Relaxed structures: WMoSe4

In a sheet of WMoSe4, every Mo atom was replaced by Ti or Re. Each began in the structure of WMoSe4, and the atoms and the in-plane lattice relaxed within its symmetry.

A sheet of WTiSe4, relaxed in PBEsol (VASP):
6
Lattice="3.3219 0 0 0 5.8448 0 0 0 16.3079" pbc="T T F"
Se 0 0.483 6.481
Se 1.661 3.4 6.536
W 0 2.387 8.154
Ti 1.661 5.433 8.154
Se 0 0.483 9.827
Se 1.661 3.4 9.772

A sheet of WReSe4, unstable to distortion according to a learned potential, relaxed in PBEsol (VASP):
6
Lattice="3.1915 0 0 0 5.7095 0 0 0 16.3245" pbc="T T F"
Se 1.596 3.32 6.356
Se 0 0.499 6.594
W 0 2.556 8.162
Re 1.596 5.031 8.162
Se 0 0.499 9.731
Se 1.596 3.32 9.969
